Relaxed structures: CuHf2Sb3

In CuHf2Sb3, every Hf atom was replaced by Zr or Nb. Each began in the structure of CuHf2Sb3, and the atoms and the lattice relaxed within its symmetry.

CuHf2Sb3 (P-4m2), relaxed in LDA (Quantum ESPRESSO):
{"group": "P-4m2", "cell": {"a": 3.826, "c": 8.406}, "sites": [["Cu", "1a", 0, 0, 0], ["Hf", "2g", 0, 0.5, 0.2618], ["Sb", "1b", 0.5, 0.5, 0], ["Sb", "2g", 0, 0.5, 0.6222]]}

CuHf2Sb3 (P-4m2), relaxed in r2SCAN-L (VASP):
{"group": "P-4m2", "cell": {"a": 3.916, "c": 8.537}, "sites": [["Cu", "1a", 0, 0, 0], ["Hf", "2g", 0, 0.5, 0.2634], ["Sb", "1b", 0.5, 0.5, 0], ["Sb", "2g", 0, 0.5, 0.6243]]}

CuNb2Sb3 (P-4m2), relaxed in LDA (Quantum ESPRESSO):
{"group": "P-4m2", "cell": {"a": 3.702, "c": 8.276}, "sites": [["Cu", "1a", 0, 0, 0], ["Nb", "2g", 0, 0.5, 0.2589], ["Sb", "1b", 0.5, 0.5, 0], ["Sb", "2g", 0, 0.5, 0.6165]]}

CuNb2Sb3 (P-4m2), relaxed in r2SCAN-L (VASP):
{"group": "P-4m2", "cell": {"a": 3.781, "c": 8.397}, "sites": [["Cu", "1a", 0, 0, 0], ["Nb", "2g", 0, 0.5, 0.2596], ["Sb", "1b", 0.5, 0.5, 0], ["Sb", "2g", 0, 0.5, 0.6185]]}
